Relaxed structures: Ta6HfRu

The Hf and Ru atoms of Ta6HfRu were arranged in different patterns on the sites that they share. All patterns used one cell of 16 atoms with 4 of these sites, and the atoms and the lattice relaxed.

Ta6HfRu (Fmmm), relaxed in r2SCAN (VASP):
{"group": "Fmmm", "cell": {"a": 6.612, "b": 6.615, "c": 12.934}, "sites": [["Hf", "4a", 0, 0, 0], ["Ru", "4b", 0, 0, 0.5], ["Ta", "8i", 0, 0, 0.2459], ["Ta", "16j", 0.25, 0.25, 0.1239]]}

Ta6HfRu (Fmmm), relaxed in PBEsol (GPAW):
{"group": "Fmmm", "cell": {"a": 6.561, "b": 6.564, "c": 12.882}, "sites": [["Hf", "4a", 0, 0, 0], ["Ru", "4b", 0, 0, 0.5], ["Ta", "8i", 0, 0, 0.2468], ["Ta", "16j", 0.25, 0.25, 0.1242]]}

Ta6HfRu (Pmmm), relaxed in r2SCAN (VASP):
{"group": "Pmmm", "cell": {"a": 3.265, "b": 6.49, "c": 6.721}, "sites": [["Hf", "1a", 0, 0, 0], ["Ru", "1c", 0, 0, 0.5], ["Ta", "1e", 0, 0.5, 0], ["Ta", "1g", 0, 0.5, 0.5], ["Ta", "4v", 0.5, 0.2485, 0.2644]]}

Ta6HfRu (Pmmm), relaxed in PBEsol (GPAW):
{"group": "Pmmm", "cell": {"a": 3.25, "b": 6.449, "c": 6.65}, "sites": [["Hf", "1a", 0, 0, 0], ["Ru", "1c", 0, 0, 0.5], ["Ta", "1e", 0, 0.5, 0], ["Ta", "1g", 0, 0.5, 0.5], ["Ta", "4v", 0.5, 0.2489, 0.2629]]}

Ta6HfRu (Cmmm), relaxed in r2SCAN (VASP):
{"group": "Cmmm", "cell": {"a": 6.707, "b": 13.009, "c": 3.266}, "sites": [["Hf", "2a", 0, 0, 0], ["Ru", "2b", 0, 0.5, 0], ["Ta", "4i", 0, 0.2442, 0], ["Ta", "8q", 0.2348, 0.3756, 0.5]]}

Ta6HfRu (Cmmm), relaxed in PBEsol (GPAW):
{"group": "Cmmm", "cell": {"a": 6.63, "b": 12.968, "c": 3.247}, "sites": [["Hf", "2a", 0, 0, 0], ["Ru", "2b", 0, 0.5, 0], ["Ta", "4i", 0, 0.2453, 0], ["Ta", "8q", 0.2365, 0.3754, 0.5]]}
